Relaxed structures: In2CO

Films of In2CO with (11-20) faces were cut to different thicknesses. Each has the bulk's composition, and bare surfaces. The in-plane lattice was held at the bulk's, and all atoms relaxed.

The (11-20) surface of In2CO (P3m1), 5.5 Å film, relaxed in PBE (VASP):
12
Lattice="5.7509 0 0 0 6.4145 0 0 0 16.6967" pbc="T T F"
C 2.281 0.996 6.289
In 0.14 1.217 6.579
In 2.784 3.066 6.711
O 4.928 3.111 6.773
O 5.013 0.036 8.348
In 2.744 0.095 8.348
In 5.744 4.341 8.348
C 2.177 4.404 8.348
O 4.928 3.111 9.924
In 2.784 3.066 9.985
In 0.14 1.217 10.117
C 2.281 0.996 10.408
